Trigonal Cs3RbKNaAs2 from first principles

Cs3RbKNaAs2 was built from Rb4KNaSb2 (P-6m2) by replacing Sb by As, then replacing 75% of the Rb by Cs in an ordered pattern.

Method
We optimised the atoms and lattice with plane-wave HSE06 in VASP, keeping the symmetry. For comparison we relaxed it with r2SCAN (VASP) and the machine-learned potential PET-OMat-S.

Computing times, on virtual CPUs of a shared Intel Xeon server
Method | k-points | One run
HSE06 (VASP) | 3×3×2 | 4.8 min on 8 CPUs
r2SCAN (VASP) | 8×8×4 | 5 min on 2 CPUs
MS1 (VASP) | 8×8×4 | 7.7 min on 1 CPU
PET-OMat-S | n/a | under 1 s on 1 CPU
One run is the wall time to compute the 8-atom cell from scratch, at fixed geometry with those k-points, plus any analysis of its bands, orbitals and charges, which differs between methods. Semilocal runs correct the energies, forces and stresses of HSE06 (VASP) for a coarse k-mesh, and a single run's time leaves them out.

The HSE06 k-mesh is coarse, which can put its gap about 0.05 eV off.

Structure
The crystal is trigonal (P3m1). Its primitive cell in JSON:
{"lattice_angstrom": [[5.7273, 0.0, 0.0], [-2.8637, 4.96, 0.0], [0.0, 0.0, 11.7944]], "species": ["Na", "K", "Cs", "Cs", "Cs", "Rb", "As", "As"], "fractional": [[0.6667, 0.3333, 0.5098], [0.6667, 0.3333, 0.9928], [0.0, 0.0, 0.3427], [0.3333, 0.6667, 0.1597], [0.3333, 0.6667, 0.8327], [0.0, 0.0, 0.6612], [0.0, 0.0, 0.9953], [0.3333, 0.6667, 0.5058]]}

Stability
At 0 K, PET-OMat-S finds a vibration that is very soft or unstable. Its HSE06 energy of mixing from Rb4KNaAs2 and Cs4KNaAs2 in the P-6m2 structure is +3 meV/atom.

Properties
Property | HSE06 | r2SCAN | PET-OMat-S
Band gap (eV) | 0.51 | 0.32 | n/a
Formation energy (eV/atom) | −0.333 | −0.441 | −0.295
Volume per atom (Å³) | 41.88 | 41.46 | 43.47
Bulk modulus (GPa) | n/a | n/a | 10

In HSE06 the gap is indirect; the conduction edge is mainly As s, Na s and Cs s. PBEsol in the program VASP disagrees on the band gap, giving 0.04 eV.